Relaxed structures: MnBSi

Films of MnBSi with (010) faces were cut to different thicknesses. Each has the bulk's composition, and bare surfaces. Indices refer to the conventional cell of the ordered crystal (P21/m). The in-plane lattice was held at the bulk's, and all atoms relaxed.

MnBSi (P21/m), relaxed in PBEsol (VASP):
{"group": "P2_1/m", "cell": {"a": 4.027, "b": 2.847, "c": 5.179, "beta": 100.96}, "sites": [["B", "2e", 0.3661, 0.25, 0.9582], ["Mn", "2e", 0.1696, 0.75, 0.1827], ["Si", "2e", 0.2623, 0.25, 0.5504]]}

The (010) surface of MnBSi (P21/m), 4.3 Å film, spin-polarized, relaxed in PBEsol (VASP):
9
Lattice="5.179 0.0001 0 -0.7658 3.954 0 0 0 15.8471" pbc="T T F"
Si 1.792 2.925 6.34
Mn 0.785 0.657 6.506
B -0.161 2.555 6.764
Si 2.581 1.031 7.924
B 4.564 1.371 7.924
Mn 3.575 3.279 7.924
B -0.161 2.555 9.083
Mn 0.785 0.657 9.341
Si 1.792 2.925 9.507

The (010) surface of MnBSi (P21/m), 4.3 Å film, spin-polarized, relaxed in r2SCAN (VASP) (doubtful):
9
Lattice="5.1707 0.006 0 -0.7601 3.9493 0 0 0 15.8471" pbc="T T F"
Si 1.81 2.924 6.282
Mn 0.786 0.662 6.42
B -0.161 2.547 6.758
Si 2.583 1.033 7.924
B 4.549 1.388 7.924
Mn 3.545 3.271 7.924
B -0.161 2.547 9.089
Mn 0.786 0.662 9.427
Si 1.81 2.924 9.566

The (010) surface of MnBSi (P21/m), 5.7 Å film, spin-polarized, relaxed in PBEsol (VASP):
12
Lattice="5.179 0.0001 0 -0.7658 3.954 0 0 0 17.2707" pbc="T T F"
Si 1.813 2.955 6.37
Mn 0.812 0.675 6.574
B -0.136 2.586 6.735
Si 2.64 1.054 7.842
B 4.632 1.432 7.93
Mn 3.608 3.292 7.919
B -0.219 2.523 9.341
Mn 0.805 0.662 9.352
Si 1.773 2.9 9.429
B 4.549 1.368 10.535
Mn 3.601 3.279 10.697
Si 2.6 1 10.901

The (010) surface of MnBSi (P21/m), 5.7 Å film, spin-polarized, relaxed in r2SCAN (VASP) (doubtful):
12
Lattice="5.1707 0.006 0 -0.7601 3.9493 0 0 0 17.2707" pbc="T T F"
Si 1.85 2.975 6.272
Mn 0.806 0.692 6.43
B -0.123 2.593 6.703
Si 2.622 1.061 7.846
B 4.607 1.463 7.91
Mn 3.608 3.308 7.91
Mn 0.802 0.648 9.361
B -0.197 2.492 9.361
Si 1.789 2.894 9.425
B 4.533 1.362 10.568
Mn 3.605 3.264 10.841
Si 2.56 0.98 10.999

The (010) surface of MnBSi (P21/m), 7.1 Å film, spin-polarized, relaxed in PBEsol (VASP):
15
Lattice="5.179 0.0001 0 -0.7658 3.954 0 0 0 18.6943" pbc="T T F"
Si 1.792 2.94 6.358
Mn 0.805 0.66 6.575
B -0.157 2.579 6.742
Si 2.625 1.033 7.84
B 4.618 1.409 7.922
Mn 3.589 3.276 7.937
Mn 0.779 0.651 9.347
B -0.282 2.474 9.347
Si 1.747 2.901 9.347
B 4.618 1.409 10.772
Mn 3.589 3.276 10.757
Si 2.625 1.033 10.854
B -0.157 2.579 11.953
Mn 0.805 0.66 12.119
Si 1.792 2.94 12.336

The (010) surface of MnBSi (P21/m), 7.1 Å film, spin-polarized, relaxed in r2SCAN (VASP) (doubtful):
15
Lattice="5.1707 0.006 0 -0.7601 3.9493 0 0 0 18.6943" pbc="T T F"
Si 1.817 2.948 6.273
Mn 0.781 0.663 6.434
B -0.157 2.563 6.701
Si 2.612 1.033 7.811
B 4.595 1.425 7.908
Mn 3.591 3.276 7.903
Mn 0.787 0.645 9.347
B -0.258 2.467 9.347
Si 1.771 2.895 9.347
B 4.595 1.425 10.786
Mn 3.591 3.276 10.791
Si 2.612 1.033 10.883
B -0.157 2.563 11.993
Mn 0.781 0.663 12.26
Si 1.817 2.948 12.422
